Crystal record: Sc2Cu2Sn (Cmmm)

The starting structure is a calculated one from the Alexandria database (agm002354332).

Method
We optimised the atoms and lattice with plane-wave r2SCAN in our DFT code, keeping the symmetry. We then ran the hybrid HSE06 (our DFT code) on the result. For comparison we relaxed it with PBEsol (our DFT code) and the machine-learned potential SevenNet-0.

Computing times, on virtual CPUs of a shared AMD EPYC server
Method | k-points | One run
r2SCAN (our DFT code) | 9×9×11 | 58 s on 1 CPU
r2SCAN (VASP) | 9×9×11 | not given
PBEsol (our DFT code) | 9×9×11 | 37 s on 1 CPU
r2SCAN+SOC (our DFT code) | 9×9×11 | 76 s on 2 CPUs
HSE06 (our DFT code) | 9×9×10 | 45 s on 8 CPUs
HISS (our DFT code) | 9×9×10 | 90 s on 8 CPUs
SevenNet-0 | n/a | under 1 s on 1 CPU
One run is the wall time to compute the 5-atom cell from scratch, at fixed geometry with those k-points, plus any analysis of its bands, orbitals and charges, which differs between methods.

HSE06 tends to make a metal's bands too wide and its moments too large, so a GGA is often nearer to measurement. The density of states is a broadened average over interpolated bands, and can be 20% or more from the value at the Fermi level itself.

Structure
data_Sc2Cu2Sn
_symmetry_space_group_name_H-M 'Cmmm'
_symmetry_Int_Tables_number 65
_cell_length_a 4.183
_cell_length_b 13.162
_cell_length_c 3.298
_cell_angle_alpha 90
_cell_angle_beta 90
_cell_angle_gamma 90
loop_
_atom_site_label
_atom_site_fract_x
_atom_site_fract_y
_atom_site_fract_z
Sc1 0 0.1325 0
Cu1 0 0.2982 0.5
Sn1 0 0.5 0.5

Properties
Property | Method and value
Formation energy (eV/atom) | r2SCAN gives −0.462, PBEsol gives −0.467, SevenNet-0 gives −0.471
Volume per atom (Å³) | r2SCAN gives 18.16, PBEsol gives 17.69, SevenNet-0 gives 18.45
Bulk modulus (GPa) | PBEsol gives 94, SevenNet-0 gives 92
Density of states at E_F (states/eV per atom) | r2SCAN gives 0.73, HSE06 gives 0.57, PBEsol gives 0.77
Shear modulus (GPa) | PBEsol gives 43, SevenNet-0 gives 25
Debye temperature from elasticity (K) | PBEsol gives 333, SevenNet-0 gives 261
Highest phonon at Γ (cm⁻¹) | PBEsol gives 236, SevenNet-0 gives 208

It has no band gap in r2SCAN. It has none in HSE06 or HISS either.

Stability
At 0 K, PBEsol finds no imaginary vibration at the zone centre, though SevenNet-0 finds it unstable, with imaginary vibration in a supercell of 80 atoms (down to 36i cm⁻¹).